Relaxed structures: CaLaNi4Ge2

Films of CaLaNi4Ge2 with (11-20) faces were cut to different thicknesses. Each has the bulk's composition, and bare surfaces. The in-plane lattice was held at the bulk's, and all atoms relaxed.

CaLaNi4Ge2 (P-6m2), relaxed in PBEsol:
{"group": "P-6m2", "cell": {"a": 4.066, "c": 9.68}, "sites": [["Ca", "1a", 0, 0, 0], ["Ge", "2i", "2/3", "1/3", 0.2456], ["La", "1d", "1/3", "2/3", 0.5], ["Ni", "2g", 0, 0, 0.2916], ["Ni", "2h", "1/3", "2/3", 0.2063]]}

The (11-20) surface of CaLaNi4Ge2 (P-6m2), 4.1 Å film, relaxed in r2SCAN:
16
Lattice="9.8137 0 0 0 7.0748 0 0 0 15.0331" pbc="T T F"
Ni 2.114 1.194 6.52
La 4.907 1.195 6.457
Ni 7.699 1.194 6.52
Ge 2.486 5.889 6.548
Ge 7.327 5.889 6.548
Ni 2.962 3.533 6.556
Ni 6.852 3.533 6.556
Ca 0 3.514 6.69
Ca 0 7.051 8.343
Ge 2.486 2.352 8.485
Ge 7.327 2.352 8.485
Ni 2.114 4.732 8.513
Ni 7.699 4.732 8.513
Ni 2.962 7.07 8.477
Ni 6.852 7.07 8.477
La 4.907 4.732 8.576

The (11-20) surface of CaLaNi4Ge2 (P-6m2), 4.1 Å film, relaxed in PBEsol:
16
Lattice="9.6799 0 0 0 7.0425 0 0 0 15.0331" pbc="T T F"
Ni 2.064 1.189 6.535
La 4.84 1.182 6.464
Ni 7.616 1.189 6.535
Ge 2.475 5.868 6.543
Ge 7.204 5.868 6.543
Ni 2.999 3.522 6.56
Ni 6.68 3.522 6.56
Ca 0 3.481 6.704
Ca 0 7.003 8.329
Ni 2.999 0.001 8.473
Ni 6.68 0.001 8.473
Ge 2.475 2.347 8.49
Ge 7.204 2.347 8.49
Ni 2.064 4.711 8.498
Ni 7.616 4.711 8.498
La 4.84 4.703 8.569

The (11-20) surface of CaLaNi4Ge2 (P-6m2), 6.1 Å film, relaxed in r2SCAN:
24
Lattice="9.8137 0 0 0 7.0748 0 0 0 17.0662" pbc="T T F"
La 4.907 1.124 6.14
Ca 0 3.515 6.505
Ge 2.478 5.883 6.537
Ge 7.336 5.883 6.537
Ni 2.398 1.176 6.56
Ni 7.416 1.176 6.56
Ni 2.872 3.576 6.625
Ni 6.941 3.576 6.625
Ge 2.224 2.399 8.533
Ge 7.589 2.399 8.533
La 4.907 4.624 8.533
Ni 1.867 4.79 8.533
Ni 7.947 4.79 8.533
Ni 3.039 7.045 8.533
Ni 6.775 7.045 8.533
Ca 0 7.058 8.533
Ni 2.872 3.576 10.441
Ni 6.941 3.576 10.441
Ni 2.398 1.176 10.506
Ni 7.416 1.176 10.506
Ge 2.478 5.883 10.529
Ge 7.336 5.883 10.529
Ca 0 3.515 10.561
La 4.907 1.124 10.927

The (11-20) surface of CaLaNi4Ge2 (P-6m2), 6.1 Å film, relaxed in PBEsol:
24
Lattice="9.6799 0 0 0 7.0425 0 0 0 17.0662" pbc="T T F"
La 4.84 1.225 6.334
Ca 0 3.481 6.447
Ge 2.384 5.87 6.538
Ge 7.295 5.87 6.538
Ni 2.199 1.163 6.58
Ni 7.481 1.163 6.58
Ni 2.799 3.562 6.594
Ni 6.881 3.562 6.594
Ge 2.648 2.326 8.533
Ge 7.032 2.326 8.533
Ni 1.835 4.701 8.533
La 4.84 4.721 8.533
Ni 7.845 4.701 8.533
Ca 0 7.021 8.533
Ni 3.025 6.983 8.533
Ni 6.655 6.983 8.533
Ni 2.199 1.163 10.486
Ni 7.481 1.163 10.486
Ni 2.799 3.562 10.473
Ni 6.881 3.562 10.473
Ge 2.384 5.87 10.528
Ge 7.295 5.87 10.528
Ca 0 3.481 10.619
La 4.84 1.225 10.733

The (11-20) surface of CaLaNi4Ge2 (P-6m2), 8.1 Å film, relaxed in r2SCAN:
32
Lattice="9.8137 0 0 0 7.0748 0 0 0 19.0993" pbc="T T F"
La 4.907 1.186 6.152
Ni 2.365 1.174 6.543
Ni 7.449 1.174 6.543
Ca 0 3.527 6.45
Ge 2.462 5.891 6.535
Ge 7.352 5.891 6.535
Ni 2.823 3.57 6.609
Ni 6.991 3.57 6.609
La 4.907 4.669 8.409
Ca 0 7.055 8.405
Ge 2.41 2.361 8.561
Ge 7.404 2.361 8.561
Ni 1.933 4.735 8.565
Ni 7.88 4.735 8.565
Ni 2.926 7.067 8.574
Ni 6.887 7.067 8.574
Ni 1.933 1.197 10.535
Ni 7.88 1.197 10.535
Ni 2.926 3.53 10.525
Ni 6.887 3.53 10.525
Ge 2.41 5.898 10.538
Ge 7.404 5.898 10.538
La 4.907 1.132 10.69
Ca 0 3.518 10.694
Ni 2.823 0.032 12.49
Ni 6.991 0.032 12.49
Ge 2.462 2.353 12.565
Ge 7.352 2.353 12.565
Ni 2.365 4.712 12.556
Ni 7.449 4.712 12.556
Ca 0 7.064 12.649
La 4.907 4.723 12.948

The (11-20) surface of CaLaNi4Ge2 (P-6m2), 8.1 Å film, relaxed in PBEsol:
32
Lattice="9.6799 0 0 0 7.0425 0 0 0 19.0993" pbc="T T F"
La 4.84 1.179 6.306
Ca 0 3.489 6.484
Ge 2.429 5.87 6.534
Ge 7.25 5.87 6.534
Ni 2.252 1.173 6.553
Ni 7.428 1.173 6.553
Ni 2.809 3.552 6.611
Ni 6.871 3.552 6.611
La 4.84 4.653 8.416
Ca 0 7.035 8.408
Ge 2.402 2.346 8.569
Ge 7.278 2.346 8.569
Ni 1.896 4.709 8.563
Ni 7.784 4.709 8.563
Ni 2.924 7.036 8.57
Ni 6.756 7.036 8.57
Ni 1.896 1.187 10.537
Ni 7.784 1.187 10.537
Ni 2.924 3.515 10.529
Ni 6.756 3.515 10.529
Ge 2.402 5.867 10.531
Ge 7.278 5.867 10.531
La 4.84 1.132 10.684
Ca 0 3.514 10.692
Ni 2.809 0.031 12.488
Ni 6.871 0.031 12.488
Ni 2.252 4.695 12.547
Ni 7.428 4.695 12.547
Ge 2.429 2.349 12.565
Ge 7.25 2.349 12.565
Ca 0 7.01 12.615
La 4.84 4.7 12.794

The (11-20) surface of CaLaNi4Ge2 (P-6m2), 10.2 Å film, relaxed in r2SCAN:
40
Lattice="9.8137 0 0 0 7.0748 0 0 0 21.1324" pbc="T T F"
La 4.907 1.188 6.103
Ni 2.38 1.187 6.545
Ni 7.433 1.187 6.545
Ca 0 3.538 6.469
Ge 2.456 5.902 6.529
Ge 7.358 5.902 6.529
Ni 2.841 3.573 6.603
Ni 6.973 3.573 6.603
La 4.907 4.665 8.366
Ca 0 7.051 8.405
Ge 2.422 2.364 8.573
Ge 7.392 2.364 8.573
Ni 1.97 4.735 8.563
Ni 7.844 4.735 8.563
Ni 2.895 7.062 8.579
Ni 6.918 7.062 8.579
La 4.907 1.082 10.566
Ni 1.975 1.171 10.566
Ni 7.839 1.171 10.566
Ca 0 3.521 10.566
Ni 2.867 3.549 10.566
Ni 6.947 3.549 10.566
Ge 2.385 5.896 10.566
Ge 7.428 5.896 10.566
Ge 2.422 2.364 12.559
Ge 7.392 2.364 12.559
Ni 1.97 4.735 12.569
Ni 7.844 4.735 12.569
Ni 2.895 7.062 12.553
Ni 6.918 7.062 12.553
Ca 0 7.051 12.727
La 4.907 4.665 12.767
Ni 2.841 3.573 14.53
Ni 6.973 3.573 14.53
Ni 2.38 1.187 14.588
Ni 7.433 1.187 14.588
Ge 2.456 5.902 14.604
Ge 7.358 5.902 14.604
Ca 0 3.538 14.663
La 4.907 1.188 15.029

The (11-20) surface of CaLaNi4Ge2 (P-6m2), 10.2 Å film, relaxed in PBEsol:
40
Lattice="9.6799 0 0 0 7.0425 0 0 0 21.1324" pbc="T T F"
La 4.84 1.183 6.276
Ca 0 3.498 6.515
Ge 2.433 5.875 6.533
Ge 7.247 5.875 6.533
Ni 2.257 1.18 6.556
Ni 7.423 1.18 6.556
Ni 2.832 3.553 6.614
Ni 6.848 3.553 6.614
La 4.84 4.654 8.419
Ca 0 7.03 8.421
Ge 2.406 2.349 8.577
Ge 7.274 2.349 8.577
Ni 1.927 4.713 8.564
Ni 7.753 4.713 8.564
Ni 2.892 7.03 8.578
Ni 6.788 7.03 8.578
La 4.84 1.099 10.566
Ni 1.944 1.164 10.566
Ni 7.736 1.164 10.566
Ca 0 3.505 10.566
Ni 2.84 3.538 10.566
Ni 6.84 3.538 10.566
Ge 2.365 5.871 10.566
Ge 7.315 5.871 10.566
Ge 2.406 2.349 12.556
Ge 7.274 2.349 12.556
Ni 1.927 4.713 12.568
Ni 7.753 4.713 12.568
Ni 2.892 7.03 12.555
Ni 6.788 7.03 12.555
La 4.84 4.654 12.714
Ca 0 7.03 12.712
Ni 2.832 3.553 14.518
Ni 6.848 3.553 14.518
Ni 2.257 1.18 14.576
Ni 7.423 1.18 14.576
Ca 0 3.498 14.618
Ge 2.433 5.875 14.599
Ge 7.247 5.875 14.599
La 4.84 1.183 14.856
